Relaxed structures: In2Al3PSb4

In In2Al3PSb4, one Sb atom in 20 (site 2 of 4) was replaced by Ge, As or Sn. All runs used one cell of 50 atoms, in which the atoms and the lattice relaxed.

In2Al3PSb4 (Imm2), relaxed in r2SCAN+D3(BJ):
{"group": "Imm2", "cell": {"a": 4.344, "b": 4.344, "c": 30.826}, "sites": [["Al", "2a", 0, 0, 0.2094], ["Al", "2a", 0, 0, 0.3867], ["Al", "2a", 0, 0, 0.8086], ["In", "2a", 0, 0, 0.6036], ["In", "2a", 0, 0, 0.9917], ["P", "2b", 0, 0.5, 0.8476], ["Sb", "2b", 0, 0.5, 0.0477], ["Sb", "2b", 0, 0.5, 0.2591], ["Sb", "2b", 0, 0.5, 0.4356], ["Sb", "2b", 0, 0.5, 0.66]]}

In2Al3PSb4 (Imm2), relaxed in HSE06:
{"group": "Imm2", "cell": {"a": 4.362, "b": 4.362, "c": 30.918}, "sites": [["Al", "2a", 0, 0, 0.2093], ["Al", "2a", 0, 0, 0.3868], ["Al", "2a", 0, 0, 0.8085], ["In", "2a", 0, 0, 0.6036], ["In", "2a", 0, 0, 0.9918], ["P", "2b", 0, 0.5, 0.8476], ["Sb", "2b", 0, 0.5, 0.0477], ["Sb", "2b", 0, 0.5, 0.259], ["Sb", "2b", 0, 0.5, 0.4358], ["Sb", "2b", 0, 0.5, 0.6599]]}

Ge substituting for Sb (site 2 of 4) in In2Al3PSb4 (Imm2), 1 in 20, relaxed in r2SCAN:
50
Lattice="-4.3443 -8.6748 0 8.6885 -4.3374 0 -2.1721 6.5061 15.5287" pbc="T T T"
Sb -2.171 -8.731 1.513
Sb 2.169 -8.725 1.514
Sb -2.172 -4.337 1.48
Sb 2.175 -4.287 1.514
Sb 6.515 -4.281 1.513
In -2.178 -6.522 3.216
In 2.172 -6.506 3.203
In -2.167 -2.153 3.216
In 2.356 -2.171 3.367
In 6.333 -2.166 3.367
Sb -4.369 -6.506 4.948
Sb 0.025 -2.169 4.948
Sb 0 -6.533 4.968
Sb 4.344 -6.479 4.968
Ge 4.344 -2.169 5.036
Al 4.344 -4.219 6.412
Al 4.344 -0.119 6.412
Al -4.348 -4.334 6.489
Al 0.004 -4.34 6.489
Al 0 0 6.501
Sb 2.153 -8.676 8.013
Sb -2.172 -4.337 8.03
Sb 2.191 -4.336 8.013
Sb -2.193 0.003 8.015
Sb 2.193 -0.003 8.015
Al 2.172 -6.506 9.555
Al -2.175 -2.161 9.564
Al 2.167 -2.17 9.56
Al -2.167 2.17 9.56
Al 2.175 2.161 9.564
P 0.001 -6.506 10.785
P -4.345 -2.169 10.785
P -0.002 -2.168 10.787
P 4.344 -2.169 10.783
P 0.002 2.168 10.787
Al -4.341 -4.336 12.005
Al -0.004 -4.339 12.005
Al 4.347 -4.335 12.001
Al 0 0 12.002
Al 4.341 -0.002 12.001
Sb -2.172 -4.337 13.54
Sb 2.175 -4.345 13.531
Sb -2.169 0.001 13.537
Sb 2.169 -0.001 13.537
Sb -2.175 4.345 13.531
In 2.172 -6.506 15.299
In -2.172 -2.163 15.296
In 2.157 -2.178 15.283
In -2.157 2.178 15.283
In 2.172 2.163 15.296

Ge substituting for Sb (site 2 of 4) in In2Al3PSb4 (Imm2), 1 in 20, relaxed in PBEsol:
50
Lattice="-4.3288 -8.6458 0 8.6574 -4.3228 0 -2.1643 6.4843 15.44" pbc="T T T"
Sb -2.163 -8.706 1.502
Sb 2.163 -8.701 1.504
Sb -2.164 -4.323 1.469
Sb 2.165 -4.268 1.504
Sb 6.492 -4.262 1.502
In -2.166 -6.502 3.192
In 2.164 -6.484 3.178
In -2.163 -2.144 3.192
In 2.345 -2.163 3.347
In 6.313 -2.159 3.347
Sb -4.351 -6.486 4.913
Sb 0.002 -6.509 4.936
Sb 4.326 -6.459 4.936
Sb 0.022 -2.16 4.913
Ge 4.329 -2.161 5.006
Al 4.328 -4.209 6.377
Al 4.329 -0.114 6.377
Al -4.333 -4.323 6.453
Al 0.004 -4.323 6.453
Al 0 0 6.466
Sb 2.144 -8.645 7.972
Sb -2.164 -4.323 7.989
Sb 2.185 -4.323 7.972
Sb -2.187 0.001 7.974
Sb 2.187 -0.001 7.974
Al 2.164 -6.484 9.512
Al -2.167 -2.155 9.52
Al 2.16 -2.162 9.514
Al -2.16 2.162 9.514
Al 2.167 2.155 9.52
P 0 -6.484 10.726
P -4.329 -2.162 10.726
P -0.001 -2.161 10.728
P 4.329 -2.161 10.723
P 0.001 2.161 10.728
Al -4.325 -4.321 11.931
Al -0.004 -4.325 11.931
Al 4.333 -4.32 11.926
Al 0 0 11.928
Al 4.325 -0.002 11.926
Sb -2.164 -4.323 13.463
Sb 2.168 -4.331 13.453
Sb -2.161 0.001 13.46
Sb 2.161 -0.001 13.46
Sb -2.168 4.331 13.453
In 2.164 -6.484 15.208
In -2.163 -2.157 15.207
In 2.15 -2.171 15.192
In -2.15 2.171 15.192
In 2.163 2.157 15.207

Ge substituting for Sb (site 2 of 4) in In2Al3PSb4 (Imm2), 1 in 20, relaxed in r2SCAN+D3(BJ):
50
Lattice="-4.3234 -8.633 0 8.6466 -4.3164 0 -2.1616 6.4747 15.4474" pbc="T T T"
Sb -2.161 -8.691 1.505
Sb 2.159 -8.685 1.506
Sb -2.162 -4.317 1.471
Sb 2.164 -4.265 1.506
Sb 6.484 -4.259 1.505
In -2.167 -6.491 3.199
In 2.162 -6.475 3.186
In -2.157 -2.142 3.199
In 2.345 -2.161 3.352
In 6.301 -2.156 3.352
Sb -4.348 -6.475 4.923
Sb 0 -6.502 4.945
Sb 4.323 -6.447 4.945
Sb 0.025 -2.158 4.923
Ge 4.323 -2.158 5.014
Al 4.323 -4.199 6.381
Al 4.323 -0.118 6.381
Al -4.328 -4.314 6.457
Al 0.004 -4.319 6.457
Al 0 0 6.469
Sb 2.142 -8.633 7.974
Sb -2.162 -4.317 7.991
Sb 2.181 -4.316 7.974
Sb -2.183 0.003 7.976
Sb 2.183 -0.003 7.976
Al 2.162 -6.475 9.509
Al -2.165 -2.151 9.517
Al 2.157 -2.159 9.513
Al -2.157 2.159 9.513
Al 2.165 2.151 9.517
P 0.001 -6.474 10.728
P -4.324 -2.159 10.728
P -0.002 -2.158 10.73
P 4.323 -2.158 10.726
P 0.002 2.158 10.73
Al -4.32 -4.315 11.938
Al -0.004 -4.318 11.938
Al 4.326 -4.314 11.934
Al 0 0 11.935
Al 4.32 -0.002 11.934
Sb -2.162 -4.317 13.466
Sb 2.165 -4.324 13.456
Sb -2.159 0.001 13.462
Sb 2.159 -0.001 13.462
Sb -2.165 4.324 13.456
In 2.162 -6.475 15.216
In -2.161 -2.153 15.214
In 2.146 -2.167 15.2
In -2.146 2.167 15.2
In 2.161 2.153 15.214

Ge substituting for Sb (site 2 of 4) in In2Al3PSb4 (Imm2), 1 in 20, relaxed in HSE06:
50
Lattice="-4.3218 -8.7129 0 8.6405 -4.3548 0 -2.1593 6.5338 15.4932" pbc="T T T"
Sb -2.16 -8.762 1.519
Sb 2.155 -8.757 1.518
Sb -2.161 -4.356 1.488
Sb 2.164 -4.311 1.518
Sb 6.479 -4.306 1.519
In -2.17 -6.549 3.195
In 2.159 -6.534 3.182
In -2.152 -2.164 3.195
In 2.341 -2.181 3.329
In 6.3 -2.174 3.329
Sb -4.352 -6.535 4.948
Sb 0.03 -2.178 4.948
Sb -0.003 -6.558 4.966
Sb 4.321 -6.51 4.966
Ge 4.32 -2.177 5.036
Al 4.32 -4.244 6.394
Al 4.32 -0.111 6.394
Al -4.327 -4.354 6.472
Al 0.005 -4.359 6.472
Al 0 0 6.484
Sb 2.139 -8.711 8.005
Sb -2.161 -4.356 8.019
Sb 2.18 -4.357 8.005
Sb -2.182 0.001 8.007
Sb 2.182 -0.001 8.007
Al 2.159 -6.534 9.535
Al -2.164 -2.172 9.542
Al 2.156 -2.179 9.536
Al -2.156 2.179 9.536
Al 2.164 2.172 9.542
P 0 -6.533 10.766
P -4.322 -2.179 10.766
P -0.002 -2.178 10.766
P 4.32 -2.177 10.763
P 0.002 2.178 10.766
Al -4.318 -4.356 11.975
Al -0.004 -4.357 11.975
Al 4.323 -4.353 11.971
Al 0 0 11.97
Al 4.318 -0.002 11.971
Sb -2.161 -4.356 13.517
Sb 2.162 -4.362 13.507
Sb -2.157 0.002 13.51
Sb 2.157 -0.002 13.51
Sb -2.162 4.362 13.507
In 2.159 -6.534 15.25
In -2.161 -2.171 15.246
In 2.146 -2.186 15.236
In -2.146 2.186 15.236
In 2.161 2.171 15.246

As substituting for Sb (site 2 of 4) in In2Al3PSb4 (Imm2), 1 in 20, relaxed in r2SCAN:
50
Lattice="-4.3523 -8.6981 0 8.7047 -4.3491 0 -2.1762 6.5236 15.4522" pbc="T T T"
Sb -2.16 -8.731 1.511
Sb 2.156 -8.727 1.506
Sb -2.176 -4.349 1.473
Sb 2.197 -4.32 1.506
Sb 6.512 -4.316 1.511
In -2.2 -6.526 3.198
In 2.176 -6.524 3.196
In -2.153 -2.173 3.198
In 2.284 -2.179 3.303
In 6.42 -2.17 3.303
Sb -0.011 -6.578 4.936
Sb -4.38 -6.508 4.949
Sb 4.364 -6.469 4.936
Sb 0.028 -2.19 4.949
As 4.352 -2.175 4.968
Al 4.354 -4.224 6.384
Al 4.351 -0.125 6.384
Al 0.002 -4.384 6.462
Al -4.354 -4.314 6.462
Al 0 0 6.47
Sb 2.156 -8.711 7.969
Sb -2.176 -4.349 7.994
Sb 2.196 -4.336 7.969
Sb -2.196 0.016 7.973
Sb 2.196 -0.016 7.973
Al 2.176 -6.524 9.5
Al -2.187 -2.166 9.514
Al 2.169 -2.176 9.525
Al -2.169 2.176 9.525
Al 2.187 2.166 9.514
P 0.005 -6.521 10.73
P -4.358 -2.177 10.73
P -0.008 -2.17 10.733
P 4.352 -2.175 10.736
P 0.008 2.17 10.733
Al -4.351 -4.349 11.95
Al -0.001 -4.349 11.95
Al 4.352 -4.347 11.954
Al 0 0 11.953
Al 4.352 -0.002 11.954
Sb 2.177 -4.36 13.474
Sb -2.176 -4.349 13.468
Sb -2.173 0.01 13.474
Sb 2.173 -0.01 13.474
Sb -2.177 4.36 13.474
In 2.176 -6.524 15.24
In -2.179 -2.169 15.206
In 2.16 -2.191 15.218
In -2.16 2.191 15.218
In 2.179 2.169 15.206

As substituting for Sb (site 2 of 4) in In2Al3PSb4 (Imm2), 1 in 20, relaxed in PBEsol:
50
Lattice="-4.3386 -8.6714 0 8.6772 -4.3357 0 -2.1693 6.5036 15.3566" pbc="T T T"
Sb -2.153 -8.706 1.498
Sb 2.149 -8.702 1.494
Sb -2.169 -4.336 1.461
Sb 2.19 -4.306 1.494
Sb 6.491 -4.301 1.498
In -2.192 -6.506 3.174
In 2.169 -6.504 3.172
In -2.146 -2.165 3.174
In 2.275 -2.172 3.281
In 6.403 -2.164 3.281
Sb -0.011 -6.558 4.901
Sb -4.364 -6.487 4.916
Sb 4.349 -6.449 4.901
Sb 0.026 -2.184 4.916
As 4.339 -2.168 4.929
Al 4.34 -4.21 6.345
Al 4.337 -0.125 6.345
Al 0.001 -4.372 6.424
Al -4.34 -4.299 6.424
Al 0 0 6.433
Sb 2.148 -8.684 7.925
Sb 2.19 -4.323 7.925
Sb -2.191 0.016 7.929
Sb 2.191 -0.016 7.929
Sb -2.169 -4.336 7.952
Al 2.169 -6.504 9.45
Al -2.181 -2.159 9.466
Al 2.162 -2.169 9.476
Al -2.162 2.169 9.476
Al 2.181 2.159 9.466
P 0.006 -6.5 10.667
P -4.345 -2.171 10.667
P -0.008 -2.163 10.67
P 4.339 -2.168 10.672
P 0.008 2.163 10.67
Al -4.337 -4.336 11.87
Al -0.001 -4.335 11.87
Al 4.338 -4.334 11.873
Al 0 0 11.874
Al 4.339 -0.002 11.873
Sb -2.169 -4.336 13.383
Sb 2.17 -4.347 13.389
Sb -2.167 0.011 13.39
Sb 2.167 -0.011 13.39
Sb -2.17 4.347 13.389
In 2.169 -6.504 15.144
In -2.173 -2.163 15.108
In 2.152 -2.185 15.121
In -2.152 2.185 15.121
In 2.173 2.163 15.108

As substituting for Sb (site 2 of 4) in In2Al3PSb4 (Imm2), 1 in 20, relaxed in r2SCAN+D3(BJ):
50
Lattice="-4.3317 -8.6567 0 8.6632 -4.3283 0 -2.1658 6.4925 15.37" pbc="T T T"
Sb -2.15 -8.69 1.502
Sb 2.145 -8.686 1.498
Sb -2.166 -4.328 1.463
Sb 2.186 -4.299 1.498
Sb 6.481 -4.294 1.502
In -2.19 -6.494 3.181
In 2.166 -6.492 3.18
In -2.141 -2.162 3.181
In 2.275 -2.168 3.287
In 6.388 -2.16 3.287
Sb -4.36 -6.476 4.925
Sb -0.012 -6.547 4.912
Sb 4.343 -6.438 4.912
Sb 0.029 -2.18 4.925
As 4.332 -2.164 4.944
Al 0.002 -4.364 6.43
Al -4.333 -4.292 6.43
Al 4.333 -4.203 6.353
Al 4.33 -0.125 6.353
Al 0 0 6.438
Sb 2.146 -8.669 7.93
Sb 2.186 -4.316 7.93
Sb -2.186 0.016 7.934
Sb 2.186 -0.016 7.934
Sb -2.166 -4.328 7.955
Al 2.166 -6.492 9.453
Al -2.177 -2.155 9.467
Al 2.158 -2.165 9.478
Al -2.158 2.165 9.478
Al 2.177 2.155 9.467
P 0.006 -6.49 10.672
P -4.337 -2.167 10.672
P -0.008 -2.16 10.676
P 4.332 -2.164 10.678
P 0.008 2.159 10.676
Al -4.33 -4.328 11.882
Al -0.001 -4.329 11.882
Al 4.332 -4.326 11.885
Al 0 0 11.885
Al 4.332 -0.002 11.885
Sb -2.166 -4.328 13.392
Sb 2.167 -4.34 13.398
Sb -2.163 0.011 13.399
Sb 2.163 -0.011 13.399
Sb -2.167 4.34 13.398
In -2.169 -2.159 15.122
In 2.148 -2.181 15.135
In -2.148 2.181 15.135
In 2.169 2.159 15.122
In 2.166 -6.492 15.157

As substituting for Sb (site 2 of 4) in In2Al3PSb4 (Imm2), 1 in 20, relaxed in HSE06:
50
Lattice="-4.3496 -8.6919 0 8.6994 -4.346 0 -2.1749 6.5189 15.4176" pbc="T T T"
Sb -2.159 -8.724 1.506
Sb 2.155 -8.72 1.502
Sb -2.175 -4.346 1.47
Sb 2.195 -4.318 1.502
Sb 6.509 -4.314 1.506
In -2.197 -6.521 3.191
In 2.175 -6.519 3.189
In -2.153 -2.171 3.191
In 2.28 -2.177 3.293
In 6.42 -2.169 3.293
Sb -0.011 -6.571 4.923
Sb -4.376 -6.504 4.936
Sb 4.36 -6.467 4.923
Sb 0.027 -2.188 4.936
As 4.35 -2.173 4.95
Al 0.002 -4.379 6.448
Al -4.351 -4.312 6.448
Al 4.351 -4.223 6.371
Al 4.348 -0.123 6.371
Al 0 0 6.455
Sb 2.155 -8.705 7.952
Sb -2.175 -4.346 7.977
Sb 2.194 -4.333 7.952
Sb -2.195 0.016 7.956
Sb 2.195 -0.016 7.956
Al 2.175 -6.519 9.48
Al -2.186 -2.164 9.495
Al 2.168 -2.174 9.505
Al -2.168 2.174 9.505
Al 2.186 2.164 9.495
P 0.006 -6.516 10.706
P -4.355 -2.176 10.706
P -0.008 -2.168 10.71
P 4.35 -2.173 10.713
P 0.008 2.168 10.71
Al -4.348 -4.346 11.923
Al -0.001 -4.346 11.923
Al 4.349 -4.344 11.927
Al 0 0 11.926
Al 4.35 -0.002 11.927
Sb 2.176 -4.357 13.445
Sb -2.175 -4.346 13.439
Sb -2.172 0.01 13.446
Sb 2.172 -0.01 13.446
Sb -2.176 4.357 13.445
In 2.175 -6.519 15.205
In -2.178 -2.168 15.172
In 2.159 -2.189 15.184
In -2.159 2.189 15.184
In 2.178 2.168 15.172

Sn substituting for Sb (site 2 of 4) in In2Al3PSb4 (Imm2), 1 in 20, spin-polarized, relaxed in r2SCAN:
50
Lattice="-4.3388 -8.7313 0 8.6771 -4.3654 0 -2.1691 6.5484 15.5913" pbc="T T T"
Sb -2.181 -8.739 1.48
Sb 2.179 -8.739 1.484
Sb -2.169 -4.366 1.493
Sb 2.159 -4.358 1.484
Sb 6.519 -4.358 1.48
In -2.18 -6.559 3.224
In 2.169 -6.548 3.217
In -2.159 -2.173 3.224
In 2.272 -2.181 3.23
In 6.405 -2.184 3.23
Sb -4.375 -6.562 4.975
Sb 4.341 -6.573 4.996
Sb -0.003 -6.524 4.996
Sb 0.036 -2.169 4.975
Sn 4.339 -2.183 5.071
Al -4.346 -4.39 6.524
Al 4.339 -4.379 6.526
Al 0.007 -4.341 6.524
Al 0 0 6.531
Al 4.338 0.013 6.526
Sb 2.168 -8.716 8.089
Sb -2.169 -4.366 8.075
Sb 2.17 -4.381 8.089
Sb -2.169 -0.016 8.089
Sb 2.169 0.016 8.089
Al 2.169 -6.548 9.636
Al -2.164 -2.188 9.625
Al 2.17 -2.184 9.607
Al -2.17 2.184 9.607
Al 2.164 2.188 9.625
P -0.005 -6.549 10.849
P -4.334 -2.182 10.849
P 0.005 -2.189 10.843
P 4.339 -2.183 10.832
P -0.005 2.189 10.843
Al 4.341 -4.363 12.049
Al 0 0 12.048
Al 4.336 -0.003 12.049
Al -4.336 -4.365 12.062
Al -0.003 -4.366 12.062
Sb -2.169 -4.366 13.601
Sb 2.173 -4.361 13.583
Sb -2.169 -0.001 13.58
Sb 2.169 0.001 13.58
Sb -2.173 4.361 13.583
In 2.169 -6.548 15.311
In -2.168 -2.172 15.335
In 2.174 -2.177 15.322
In -2.174 2.177 15.322
In 2.168 2.172 15.335

Sn substituting for Sb (site 2 of 4) in In2Al3PSb4 (Imm2), 1 in 20, spin-polarized, relaxed in PBEsol:
50
Lattice="-4.3218 -8.7044 0 8.6428 -4.3518 0 -2.1605 6.5281 15.4996" pbc="T T T"
Sb -2.173 -8.713 1.47
Sb 2.171 -8.713 1.474
Sb -2.161 -4.352 1.483
Sb 2.15 -4.343 1.474
Sb 6.494 -4.344 1.47
In -2.172 -6.539 3.203
In 2.161 -6.528 3.194
In -2.15 -2.166 3.203
In 2.269 -2.174 3.208
In 6.374 -2.178 3.208
Sb -4.362 -6.544 4.938
Sb 0.04 -2.16 4.938
Sb 4.324 -6.555 4.963
Sb -0.003 -6.501 4.963
Sn 4.321 -2.176 5.047
Al -4.33 -4.381 6.486
Al 4.322 -4.371 6.49
Al 0.008 -4.323 6.486
Al 0 0 6.493
Al 4.321 0.019 6.49
Sb 2.159 -8.687 8.048
Sb -2.161 -4.352 8.031
Sb 2.162 -4.369 8.048
Sb -2.16 -0.017 8.047
Sb 2.16 0.017 8.047
Al 2.161 -6.528 9.592
Al -2.154 -2.183 9.579
Al 2.162 -2.177 9.558
Al -2.162 2.177 9.558
Al 2.154 2.183 9.579
P -0.006 -6.529 10.79
P -4.315 -2.175 10.79
P 0.006 -2.184 10.782
P 4.321 -2.176 10.77
P -0.006 2.184 10.782
Al -4.318 -4.351 11.985
Al -0.004 -4.353 11.985
Al 4.324 -4.348 11.971
Al 0 0 11.968
Al 4.319 -0.004 11.971
Sb -2.161 -4.352 13.523
Sb 2.165 -4.347 13.502
Sb -2.16 -0.001 13.499
Sb 2.16 0.001 13.499
Sb -2.165 4.347 13.502
In 2.161 -6.528 15.216
In -2.159 -2.164 15.242
In 2.166 -2.17 15.228
In -2.166 2.17 15.228
In 2.159 2.164 15.242

Sn substituting for Sb (site 2 of 4) in In2Al3PSb4 (Imm2), 1 in 20, spin-polarized, relaxed in r2SCAN+D3(BJ):
50
Lattice="-4.3178 -8.6894 0 8.6348 -4.3444 0 -2.1585 6.5169 15.509" pbc="T T T"
Sb -2.171 -8.698 1.472
Sb 2.169 -8.697 1.476
Sb -2.159 -4.345 1.485
Sb 2.148 -4.337 1.476
Sb 6.488 -4.336 1.472
In -2.169 -6.527 3.208
In 2.159 -6.517 3.201
In -2.149 -2.162 3.208
In 2.263 -2.171 3.215
In 6.372 -2.173 3.215
Sb -4.354 -6.531 4.949
Sb 0.037 -2.158 4.949
Sb -0.003 -6.492 4.972
Sb 4.32 -6.542 4.972
Sn 4.317 -2.172 5.049
Al -4.325 -4.37 6.491
Al 4.318 -4.36 6.494
Al 0.007 -4.319 6.491
Al 0 0 6.498
Al 4.317 0.015 6.494
Sb 2.157 -8.673 8.05
Sb 2.16 -4.36 8.05
Sb -2.159 -4.345 8.034
Sb -2.158 -0.016 8.049
Sb 2.158 0.016 8.049
Al 2.159 -6.517 9.589
Al -2.153 -2.178 9.578
Al 2.159 -2.173 9.559
Al -2.159 2.173 9.559
Al 2.153 2.178 9.578
P -0.006 -6.518 10.792
P -4.312 -2.172 10.792
P 0.005 -2.179 10.785
P 4.317 -2.172 10.774
P -0.005 2.179 10.785
Al -4.315 -4.344 11.994
Al -0.003 -4.346 11.994
Al 4.32 -4.341 11.981
Al 0 0 11.979
Al 4.315 -0.003 11.981
Sb -2.159 -4.345 13.526
Sb 2.162 -4.34 13.507
Sb -2.158 -0.001 13.504
Sb 2.158 0.001 13.504
Sb -2.162 4.34 13.507
In 2.159 -6.517 15.227
In 2.164 -2.166 15.239
In -2.164 2.166 15.239
In -2.157 -2.161 15.252
In 2.157 2.161 15.252

Sn substituting for Sb (site 2 of 4) in In2Al3PSb4 (Imm2), 1 in 20, spin-polarized, relaxed in HSE06:
50
Lattice="-4.3286 -8.7466 0 8.6549 -4.3722 0 -2.1632 6.5594 15.5472" pbc="T T T"
Sb -2.177 -8.751 1.485
Sb 2.172 -8.751 1.486
Sb -2.164 -4.373 1.496
Sb 2.154 -4.368 1.486
Sb 6.504 -4.368 1.485
In -2.175 -6.568 3.214
In 2.163 -6.559 3.208
In -2.153 -2.179 3.214
In 2.262 -2.185 3.209
In 6.393 -2.187 3.209
Sb -4.368 -6.574 4.965
Sb 4.33 -6.587 4.988
Sb -0.004 -6.532 4.988
Sb 0.039 -2.173 4.965
Sn 4.327 -2.186 5.059
Al -4.337 -4.399 6.504
Al 4.329 -4.387 6.501
Al 0.009 -4.347 6.504
Al 0 0 6.509
Al 4.326 0.015 6.501
Sb 2.16 -8.73 8.07
Sb -2.164 -4.373 8.054
Sb 2.167 -4.389 8.07
Sb -2.164 -0.018 8.069
Sb 2.164 0.018 8.069
Al 2.163 -6.559 9.608
Al -2.159 -2.192 9.596
Al 2.165 -2.187 9.577
Al -2.165 2.187 9.577
Al 2.159 2.192 9.596
P -0.006 -6.56 10.821
P -4.323 -2.186 10.821
P 0.005 -2.193 10.813
P 4.327 -2.186 10.804
P -0.005 2.193 10.813
Al -4.325 -4.373 12.025
Al -0.003 -4.374 12.025
Al 4.33 -4.37 12.012
Al 0 0 12.01
Al 4.325 -0.003 12.012
Sb 2.167 -4.368 13.548
Sb -2.163 -0.001 13.544
Sb 2.163 0.001 13.544
Sb -2.167 4.368 13.548
Sb -2.164 -4.373 13.567
In 2.163 -6.559 15.261
In -2.164 -2.174 15.285
In 2.169 -2.18 15.273
In -2.169 2.18 15.273
In 2.164 2.174 15.285
